Relaxed structures: Cd3Se2Te

Biaxial strain was applied to Cd3Se2Te in the (0001) plane. Positive strain is tensile. Indices refer to the conventional cell of the ordered crystal (P3m1). The atoms and the rest of the lattice relaxed, so that the only stress is the imposed one.

Cd3Se2Te (P3m1), relaxed in HSE06 (our DFT code):
{"group": "P3m1", "cell": {"a": 4.444, "c": 21.781}, "sites": [["Cd", "1b", "1/3", "2/3", 0.0034], ["Cd", "1b", "1/3", "2/3", 0.3231], ["Cd", "1b", "1/3", "2/3", 0.6634], ["Cd", "1c", "2/3", "1/3", 0.1631], ["Cd", "1c", "2/3", "1/3", 0.5038], ["Cd", "1c", "2/3", "1/3", 0.844], ["Se", "1b", "1/3", "2/3", 0.1259], ["Se", "1c", "2/3", "1/3", 0.2856], ["Se", "1c", "2/3", "1/3", 0.6258], ["Se", "1c", "2/3", "1/3", 0.9661], ["Te", "1b", "1/3", "2/3", 0.4536], ["Te", "1b", "1/3", "2/3", 0.7939]]}

Cd3Se2Te (P3m1), relaxed in rSCAN (VASP):
{"group": "P3m1", "cell": {"a": 4.44, "c": 21.759}, "sites": [["Cd", "1b", "1/3", "2/3", 0.0034], ["Cd", "1b", "1/3", "2/3", 0.3229], ["Cd", "1b", "1/3", "2/3", 0.6634], ["Cd", "1c", "2/3", "1/3", 0.163], ["Cd", "1c", "2/3", "1/3", 0.5038], ["Cd", "1c", "2/3", "1/3", 0.8442], ["Se", "1b", "1/3", "2/3", 0.1259], ["Se", "1c", "2/3", "1/3", 0.2855], ["Se", "1c", "2/3", "1/3", 0.6259], ["Se", "1c", "2/3", "1/3", 0.9663], ["Te", "1b", "1/3", "2/3", 0.4535], ["Te", "1b", "1/3", "2/3", 0.7939]]}

Cd3Se2Te (P3m1), relaxed in PBE0 (our DFT code):
{"group": "P3m1", "cell": {"a": 4.44, "c": 21.763}, "sites": [["Cd", "1b", "1/3", "2/3", 0.0034], ["Cd", "1b", "1/3", "2/3", 0.3231], ["Cd", "1b", "1/3", "2/3", 0.6634], ["Cd", "1c", "2/3", "1/3", 0.1631], ["Cd", "1c", "2/3", "1/3", 0.5038], ["Cd", "1c", "2/3", "1/3", 0.844], ["Se", "1b", "1/3", "2/3", 0.1259], ["Se", "1c", "2/3", "1/3", 0.2856], ["Se", "1c", "2/3", "1/3", 0.6258], ["Se", "1c", "2/3", "1/3", 0.9661], ["Te", "1b", "1/3", "2/3", 0.4536], ["Te", "1b", "1/3", "2/3", 0.7939]]}

Cd3Se2Te (P3m1), relaxed in WC (SIESTA):
{"group": "P3m1", "cell": {"a": 4.412, "c": 21.598}, "sites": [["Cd", "1b", "1/3", "2/3", 0.0034], ["Cd", "1b", "1/3", "2/3", 0.3227], ["Cd", "1b", "1/3", "2/3", 0.6632], ["Cd", "1c", "2/3", "1/3", 0.1629], ["Cd", "1c", "2/3", "1/3", 0.5039], ["Cd", "1c", "2/3", "1/3", 0.8443], ["Se", "1b", "1/3", "2/3", 0.1261], ["Se", "1c", "2/3", "1/3", 0.2856], ["Se", "1c", "2/3", "1/3", 0.6261], ["Se", "1c", "2/3", "1/3", 0.9665], ["Te", "1b", "1/3", "2/3", 0.4533], ["Te", "1b", "1/3", "2/3", 0.7938]]}

Cd3Se2Te (P3m1), -1.5% biaxial strain in the (0001) plane, relaxed in HSE06 (our DFT code):
{"group": "P3m1", "cell": {"a": 4.378, "c": 22.05}, "sites": [["Cd", "1b", "1/3", "2/3", 0.0042], ["Cd", "1b", "1/3", "2/3", 0.3242], ["Cd", "1b", "1/3", "2/3", 0.6643], ["Cd", "1c", "2/3", "1/3", 0.1641], ["Cd", "1c", "2/3", "1/3", 0.5047], ["Cd", "1c", "2/3", "1/3", 0.8449], ["Se", "1b", "1/3", "2/3", 0.1249], ["Se", "1c", "2/3", "1/3", 0.2848], ["Se", "1c", "2/3", "1/3", 0.6249], ["Se", "1c", "2/3", "1/3", 0.9651], ["Te", "1b", "1/3", "2/3", 0.4527], ["Te", "1b", "1/3", "2/3", 0.7929]]}

Cd3Se2Te (P3m1), -1.5% biaxial strain in the (0001) plane, relaxed in PBEsol (our DFT code):
{"group": "P3m1", "cell": {"a": 4.331, "c": 21.848}, "sites": [["Cd", "1b", "1/3", "2/3", 0.0043], ["Cd", "1b", "1/3", "2/3", 0.3241], ["Cd", "1b", "1/3", "2/3", 0.6644], ["Cd", "1c", "2/3", "1/3", 0.164], ["Cd", "1c", "2/3", "1/3", 0.505], ["Cd", "1c", "2/3", "1/3", 0.8452], ["Se", "1b", "1/3", "2/3", 0.1249], ["Se", "1c", "2/3", "1/3", 0.2847], ["Se", "1c", "2/3", "1/3", 0.6249], ["Se", "1c", "2/3", "1/3", 0.9651], ["Te", "1b", "1/3", "2/3", 0.4525], ["Te", "1b", "1/3", "2/3", 0.7927]]}

Cd3Se2Te (P3m1), -1.5% biaxial strain in the (0001) plane, relaxed in r2SCAN (our DFT code):
{"group": "P3m1", "cell": {"a": 4.372, "c": 22.029}, "sites": [["Cd", "1b", "1/3", "2/3", 0.0043], ["Cd", "1b", "1/3", "2/3", 0.324], ["Cd", "1b", "1/3", "2/3", 0.6643], ["Cd", "1c", "2/3", "1/3", 0.164], ["Cd", "1c", "2/3", "1/3", 0.5048], ["Cd", "1c", "2/3", "1/3", 0.8452], ["Se", "1b", "1/3", "2/3", 0.1249], ["Se", "1c", "2/3", "1/3", 0.2846], ["Se", "1c", "2/3", "1/3", 0.6249], ["Se", "1c", "2/3", "1/3", 0.9653], ["Te", "1b", "1/3", "2/3", 0.4525], ["Te", "1b", "1/3", "2/3", 0.7928]]}

Cd3Se2Te (P3m1), -1.5% biaxial strain in the (0001) plane, relaxed in rSCAN (VASP):
{"group": "P3m1", "cell": {"a": 4.374, "c": 22.038}, "sites": [["Cd", "1b", "1/3", "2/3", 0.0043], ["Cd", "1b", "1/3", "2/3", 0.3241], ["Cd", "1b", "1/3", "2/3", 0.6644], ["Cd", "1c", "2/3", "1/3", 0.164], ["Cd", "1c", "2/3", "1/3", 0.5048], ["Cd", "1c", "2/3", "1/3", 0.845], ["Se", "1b", "1/3", "2/3", 0.1249], ["Se", "1c", "2/3", "1/3", 0.2847], ["Se", "1c", "2/3", "1/3", 0.6249], ["Se", "1c", "2/3", "1/3", 0.9652], ["Te", "1b", "1/3", "2/3", 0.4525], ["Te", "1b", "1/3", "2/3", 0.7928]]}

Cd3Se2Te (P3m1), -1.5% biaxial strain in the (0001) plane, relaxed in WC (SIESTA):
{"group": "P3m1", "cell": {"a": 4.346, "c": 21.908}, "sites": [["Cd", "1b", "1/3", "2/3", 0.0043], ["Cd", "1b", "1/3", "2/3", 0.324], ["Cd", "1b", "1/3", "2/3", 0.6643], ["Cd", "1c", "2/3", "1/3", 0.164], ["Cd", "1c", "2/3", "1/3", 0.5049], ["Cd", "1c", "2/3", "1/3", 0.8452], ["Se", "1b", "1/3", "2/3", 0.1249], ["Se", "1c", "2/3", "1/3", 0.2846], ["Se", "1c", "2/3", "1/3", 0.625], ["Se", "1c", "2/3", "1/3", 0.9653], ["Te", "1b", "1/3", "2/3", 0.4524], ["Te", "1b", "1/3", "2/3", 0.7927]]}

Cd3Se2Te (P3m1), +1.5% biaxial strain in the (0001) plane, relaxed in HSE06 (our DFT code):
{"group": "P3m1", "cell": {"a": 4.511, "c": 21.516}, "sites": [["Cd", "1b", "1/3", "2/3", 0.0027], ["Cd", "1b", "1/3", "2/3", 0.322], ["Cd", "1b", "1/3", "2/3", 0.6625], ["Cd", "1c", "2/3", "1/3", 0.1622], ["Cd", "1c", "2/3", "1/3", 0.5028], ["Cd", "1c", "2/3", "1/3", 0.8432], ["Se", "1b", "1/3", "2/3", 0.1268], ["Se", "1c", "2/3", "1/3", 0.2864], ["Se", "1c", "2/3", "1/3", 0.6266], ["Se", "1c", "2/3", "1/3", 0.9671], ["Te", "1b", "1/3", "2/3", 0.4545], ["Te", "1b", "1/3", "2/3", 0.7949]]}

Cd3Se2Te (P3m1), +1.5% biaxial strain in the (0001) plane, relaxed in PBEsol (our DFT code):
{"group": "P3m1", "cell": {"a": 4.463, "c": 21.275}, "sites": [["Cd", "1b", "1/3", "2/3", 0.0025], ["Cd", "1b", "1/3", "2/3", 0.3219], ["Cd", "1b", "1/3", "2/3", 0.6624], ["Cd", "1c", "2/3", "1/3", 0.1621], ["Cd", "1c", "2/3", "1/3", 0.5028], ["Cd", "1c", "2/3", "1/3", 0.8433], ["Se", "1b", "1/3", "2/3", 0.1269], ["Se", "1c", "2/3", "1/3", 0.2865], ["Se", "1c", "2/3", "1/3", 0.6268], ["Se", "1c", "2/3", "1/3", 0.9673], ["Te", "1b", "1/3", "2/3", 0.4544], ["Te", "1b", "1/3", "2/3", 0.7948]]}

Cd3Se2Te (P3m1), +1.5% biaxial strain in the (0001) plane, relaxed in r2SCAN (our DFT code):
{"group": "P3m1", "cell": {"a": 4.506, "c": 21.467}, "sites": [["Cd", "1b", "1/3", "2/3", 0.0027], ["Cd", "1b", "1/3", "2/3", 0.3216], ["Cd", "1b", "1/3", "2/3", 0.6623], ["Cd", "1c", "2/3", "1/3", 0.162], ["Cd", "1c", "2/3", "1/3", 0.5028], ["Cd", "1c", "2/3", "1/3", 0.8435], ["Se", "1b", "1/3", "2/3", 0.127], ["Se", "1c", "2/3", "1/3", 0.2863], ["Se", "1c", "2/3", "1/3", 0.6268], ["Se", "1c", "2/3", "1/3", 0.9675], ["Te", "1b", "1/3", "2/3", 0.4543], ["Te", "1b", "1/3", "2/3", 0.795]]}

Cd3Se2Te (P3m1), +1.5% biaxial strain in the (0001) plane, relaxed in rSCAN (VASP):
{"group": "P3m1", "cell": {"a": 4.507, "c": 21.482}, "sites": [["Cd", "1b", "1/3", "2/3", 0.0028], ["Cd", "1b", "1/3", "2/3", 0.3217], ["Cd", "1b", "1/3", "2/3", 0.6624], ["Cd", "1c", "2/3", "1/3", 0.162], ["Cd", "1c", "2/3", "1/3", 0.5028], ["Cd", "1c", "2/3", "1/3", 0.8434], ["Se", "1b", "1/3", "2/3", 0.127], ["Se", "1c", "2/3", "1/3", 0.2863], ["Se", "1c", "2/3", "1/3", 0.6268], ["Se", "1c", "2/3", "1/3", 0.9674], ["Te", "1b", "1/3", "2/3", 0.4543], ["Te", "1b", "1/3", "2/3", 0.795]]}

Cd3Se2Te (P3m1), +1.5% biaxial strain in the (0001) plane, relaxed in WC (SIESTA):
{"group": "P3m1", "cell": {"a": 4.478, "c": 21.288}, "sites": [["Cd", "1b", "1/3", "2/3", 0.0025], ["Cd", "1b", "1/3", "2/3", 0.3214], ["Cd", "1b", "1/3", "2/3", 0.6621], ["Cd", "1c", "2/3", "1/3", 0.1618], ["Cd", "1c", "2/3", "1/3", 0.5028], ["Cd", "1c", "2/3", "1/3", 0.8434], ["Se", "1b", "1/3", "2/3", 0.1272], ["Se", "1c", "2/3", "1/3", 0.2865], ["Se", "1c", "2/3", "1/3", 0.6271], ["Se", "1c", "2/3", "1/3", 0.9677], ["Te", "1b", "1/3", "2/3", 0.4542], ["Te", "1b", "1/3", "2/3", 0.7949]]}

Cd3Se2Te (P3m1), +3% biaxial strain in the (0001) plane, relaxed in HSE06 (our DFT code):
{"group": "P3m1", "cell": {"a": 4.578, "c": 21.255}, "sites": [["Cd", "1b", "1/3", "2/3", 0.002], ["Cd", "1b", "1/3", "2/3", 0.321], ["Cd", "1b", "1/3", "2/3", 0.6616], ["Cd", "1c", "2/3", "1/3", 0.1614], ["Cd", "1c", "2/3", "1/3", 0.5018], ["Cd", "1c", "2/3", "1/3", 0.8424], ["Se", "1b", "1/3", "2/3", 0.1277], ["Se", "1c", "2/3", "1/3", 0.2871], ["Se", "1c", "2/3", "1/3", 0.6274], ["Se", "1c", "2/3", "1/3", 0.968], ["Te", "1b", "1/3", "2/3", 0.4553], ["Te", "1b", "1/3", "2/3", 0.7959]]}

Cd3Se2Te (P3m1), +3% biaxial strain in the (0001) plane, relaxed in PBEsol (our DFT code):
{"group": "P3m1", "cell": {"a": 4.529, "c": 20.994}, "sites": [["Cd", "1b", "1/3", "2/3", 0.0018], ["Cd", "1b", "1/3", "2/3", 0.3206], ["Cd", "1b", "1/3", "2/3", 0.6614], ["Cd", "1c", "2/3", "1/3", 0.1611], ["Cd", "1c", "2/3", "1/3", 0.5018], ["Cd", "1c", "2/3", "1/3", 0.8425], ["Se", "1b", "1/3", "2/3", 0.128], ["Se", "1c", "2/3", "1/3", 0.2873], ["Se", "1c", "2/3", "1/3", 0.6277], ["Se", "1c", "2/3", "1/3", 0.9684], ["Te", "1b", "1/3", "2/3", 0.4552], ["Te", "1b", "1/3", "2/3", 0.7959]]}

Cd3Se2Te (P3m1), +3% biaxial strain in the (0001) plane, relaxed in r2SCAN (our DFT code):
{"group": "P3m1", "cell": {"a": 4.572, "c": 21.188}, "sites": [["Cd", "1b", "1/3", "2/3", 0.002], ["Cd", "1b", "1/3", "2/3", 0.3204], ["Cd", "1b", "1/3", "2/3", 0.6614], ["Cd", "1c", "2/3", "1/3", 0.161], ["Cd", "1c", "2/3", "1/3", 0.5017], ["Cd", "1c", "2/3", "1/3", 0.8427], ["Se", "1b", "1/3", "2/3", 0.128], ["Se", "1c", "2/3", "1/3", 0.287], ["Se", "1c", "2/3", "1/3", 0.6277], ["Se", "1c", "2/3", "1/3", 0.9686], ["Te", "1b", "1/3", "2/3", 0.4551], ["Te", "1b", "1/3", "2/3", 0.7961]]}

Cd3Se2Te (P3m1), +3% biaxial strain in the (0001) plane, relaxed in rSCAN (VASP):
{"group": "P3m1", "cell": {"a": 4.574, "c": 21.206}, "sites": [["Cd", "1b", "1/3", "2/3", 0.002], ["Cd", "1b", "1/3", "2/3", 0.3206], ["Cd", "1b", "1/3", "2/3", 0.6614], ["Cd", "1c", "2/3", "1/3", 0.1611], ["Cd", "1c", "2/3", "1/3", 0.5017], ["Cd", "1c", "2/3", "1/3", 0.8426], ["Se", "1b", "1/3", "2/3", 0.1279], ["Se", "1c", "2/3", "1/3", 0.2871], ["Se", "1c", "2/3", "1/3", 0.6276], ["Se", "1c", "2/3", "1/3", 0.9685], ["Te", "1b", "1/3", "2/3", 0.4552], ["Te", "1b", "1/3", "2/3", 0.796]]}

Cd3Se2Te (P3m1), +3% biaxial strain in the (0001) plane, relaxed in PBE0 (our DFT code):
{"group": "P3m1", "cell": {"a": 4.573, "c": 21.235}, "sites": [["Cd", "1b", "1/3", "2/3", 0.002], ["Cd", "1b", "1/3", "2/3", 0.321], ["Cd", "1b", "1/3", "2/3", 0.6616], ["Cd", "1c", "2/3", "1/3", 0.1614], ["Cd", "1c", "2/3", "1/3", 0.5018], ["Cd", "1c", "2/3", "1/3", 0.8424], ["Se", "1b", "1/3", "2/3", 0.1277], ["Se", "1c", "2/3", "1/3", 0.2871], ["Se", "1c", "2/3", "1/3", 0.6274], ["Se", "1c", "2/3", "1/3", 0.968], ["Te", "1b", "1/3", "2/3", 0.4553], ["Te", "1b", "1/3", "2/3", 0.7959]]}

Cd3Se2Te (P3m1), +3% biaxial strain in the (0001) plane, relaxed in WC (SIESTA):
{"group": "P3m1", "cell": {"a": 4.544, "c": 20.983}, "sites": [["Cd", "1b", "1/3", "2/3", 0.0017], ["Cd", "1b", "1/3", "2/3", 0.3201], ["Cd", "1b", "1/3", "2/3", 0.661], ["Cd", "1c", "2/3", "1/3", 0.1608], ["Cd", "1c", "2/3", "1/3", 0.5016], ["Cd", "1c", "2/3", "1/3", 0.8426], ["Se", "1b", "1/3", "2/3", 0.1283], ["Se", "1c", "2/3", "1/3", 0.2874], ["Se", "1c", "2/3", "1/3", 0.628], ["Se", "1c", "2/3", "1/3", 0.969], ["Te", "1b", "1/3", "2/3", 0.4551], ["Te", "1b", "1/3", "2/3", 0.796]]}

Cd3Se2Te (P3m1), +3% biaxial strain in the (0001) plane, other dimensions held, relaxed in HSE06 (our DFT code):
{"group": "P3m1", "cell": {"a": 4.578, "c": 21.781}, "sites": [["Cd", "1b", "1/3", "2/3", 0.0028], ["Cd", "1b", "1/3", "2/3", 0.3223], ["Cd", "1b", "1/3", "2/3", 0.6627], ["Cd", "1c", "2/3", "1/3", 0.1624], ["Cd", "1c", "2/3", "1/3", 0.5026], ["Cd", "1c", "2/3", "1/3", 0.8429], ["Se", "1b", "1/3", "2/3", 0.1266], ["Se", "1c", "2/3", "1/3", 0.2863], ["Se", "1c", "2/3", "1/3", 0.6264], ["Se", "1c", "2/3", "1/3", 0.9667], ["Te", "1b", "1/3", "2/3", 0.4549], ["Te", "1b", "1/3", "2/3", 0.7952]]}

Cd3Se2Te (P3m1), +3% biaxial strain in the (0001) plane, other dimensions held, relaxed in PBEsol (our DFT code):
{"group": "P3m1", "cell": {"a": 4.529, "c": 21.557}, "sites": [["Cd", "1b", "1/3", "2/3", 0.0026], ["Cd", "1b", "1/3", "2/3", 0.3223], ["Cd", "1b", "1/3", "2/3", 0.6626], ["Cd", "1c", "2/3", "1/3", 0.1623], ["Cd", "1c", "2/3", "1/3", 0.5027], ["Cd", "1c", "2/3", "1/3", 0.843], ["Se", "1b", "1/3", "2/3", 0.1267], ["Se", "1c", "2/3", "1/3", 0.2864], ["Se", "1c", "2/3", "1/3", 0.6265], ["Se", "1c", "2/3", "1/3", 0.9668], ["Te", "1b", "1/3", "2/3", 0.4547], ["Te", "1b", "1/3", "2/3", 0.7951]]}

Cd3Se2Te (P3m1), +3% biaxial strain in the (0001) plane, other dimensions held, relaxed in r2SCAN (our DFT code):
{"group": "P3m1", "cell": {"a": 4.572, "c": 21.747}, "sites": [["Cd", "1b", "1/3", "2/3", 0.0028], ["Cd", "1b", "1/3", "2/3", 0.3219], ["Cd", "1b", "1/3", "2/3", 0.6625], ["Cd", "1c", "2/3", "1/3", 0.1622], ["Cd", "1c", "2/3", "1/3", 0.5026], ["Cd", "1c", "2/3", "1/3", 0.8432], ["Se", "1b", "1/3", "2/3", 0.1268], ["Se", "1c", "2/3", "1/3", 0.2862], ["Se", "1c", "2/3", "1/3", 0.6265], ["Se", "1c", "2/3", "1/3", 0.9671], ["Te", "1b", "1/3", "2/3", 0.4547], ["Te", "1b", "1/3", "2/3", 0.7952]]}

Cd3Se2Te (P3m1), +3% biaxial strain in the (0001) plane, other dimensions held, relaxed in rSCAN (VASP):
{"group": "P3m1", "cell": {"a": 4.574, "c": 21.759}, "sites": [["Cd", "1b", "1/3", "2/3", 0.0028], ["Cd", "1b", "1/3", "2/3", 0.3221], ["Cd", "1b", "1/3", "2/3", 0.6626], ["Cd", "1c", "2/3", "1/3", 0.1623], ["Cd", "1c", "2/3", "1/3", 0.5026], ["Cd", "1c", "2/3", "1/3", 0.8431], ["Se", "1b", "1/3", "2/3", 0.1267], ["Se", "1c", "2/3", "1/3", 0.2862], ["Se", "1c", "2/3", "1/3", 0.6265], ["Se", "1c", "2/3", "1/3", 0.967], ["Te", "1b", "1/3", "2/3", 0.4547], ["Te", "1b", "1/3", "2/3", 0.7952]]}

Cd3Se2Te (P3m1), +3% biaxial strain in the (0001) plane, other dimensions held, relaxed in WC (SIESTA):
{"group": "P3m1", "cell": {"a": 4.544, "c": 21.599}, "sites": [["Cd", "1b", "1/3", "2/3", 0.0026], ["Cd", "1b", "1/3", "2/3", 0.3218], ["Cd", "1b", "1/3", "2/3", 0.6623], ["Cd", "1c", "2/3", "1/3", 0.1622], ["Cd", "1c", "2/3", "1/3", 0.5027], ["Cd", "1c", "2/3", "1/3", 0.8432], ["Se", "1b", "1/3", "2/3", 0.1269], ["Se", "1c", "2/3", "1/3", 0.2865], ["Se", "1c", "2/3", "1/3", 0.6267], ["Se", "1c", "2/3", "1/3", 0.9672], ["Te", "1b", "1/3", "2/3", 0.4547], ["Te", "1b", "1/3", "2/3", 0.7951]]}
